Crystal record: TiMoCN (P3m1)

TiMoCN was modelled from CrMoCN (P3m1; itself made from MoN by substitution) by replacing Cr by Ti.

The geometry is from PBE (Quantum ESPRESSO, 50 Ry cutoff) under symmetry constraints. Values from the machine-learned potential PET-OMat-S follow a separate relaxation.

Computing times, on virtual CPUs of a shared server
Method | k-points | One run
PBE (Quantum ESPRESSO) | 17×17×8 | 2 min on 2 CPUs
rSCAN (VASP) | 17×17×8 | not given
PET-OMat-S | n/a | under 1 s on 1 CPU
One run is the wall time to compute the 4-atom cell from scratch, at fixed geometry with those k-points, plus any analysis of its bands, orbitals and charges, which differs between methods.

The density of states is a broadened average over interpolated bands, and can be 20% or more from the value at the Fermi level itself. The formation energy's elemental references include diamond-cubic C. The Fermi velocity is from interpolated bands, which at times puts it 10 to 20% too low.

Property | Method and value
Formation energy (eV/atom) | PBE gives −0.584, PET-OMat-S gives −0.630
Volume per atom (Å³) | PBE gives 10.30, PET-OMat-S gives 10.32
Bulk modulus (GPa) | PET-OMat-S gives 271
Density of states at E_F (states/eV per atom) | PBE gives 0.89
Mean Fermi velocity (10⁵ m/s) | PBE gives 2.6

It has no band gap in PBE, and the states at the Fermi level are mainly Ti d and Mo d.

At 0 K, PET-OMat-S finds it unstable, with imaginary vibration in a supercell of 32 atoms (down to 130i cm⁻¹).

The crystal is trigonal (P3m1). Its primitive cell in POSCAR format:
TiMoCN
1.0
2.9462 0 0
-1.4731 2.5515 0
0 0 5.4835
C N Ti Mo
1 1 1 1
Direct
0 0 0.2506
0.6667 0.3333 0.74
0.3333 0.6667 0.5041
0.3333 0.6667 0.0053